Relaxed structures: Mo2CoNiSi2

In Mo2CoNiSi2, every Ni atom was replaced by Ti, Pd or Pt. Each began in the structure of Mo2CoNiSi2, and the atoms and the lattice relaxed within its symmetry.

Mo2CoPdSi2 (R-3m), held on the lattice of Mo2CoNiSi2, relaxed in PBEsol (VASP):
{"group": "R-3m", "cell": {"a": 3.975, "c": 18.703}, "sites": [["Co", "3a", 0, 0, 0], ["Mo", "6c", 0, 0, 0.1231], ["Pd", "3b", 0, 0, 0.5], ["Si", "6c", 0, 0, 0.3686]]}
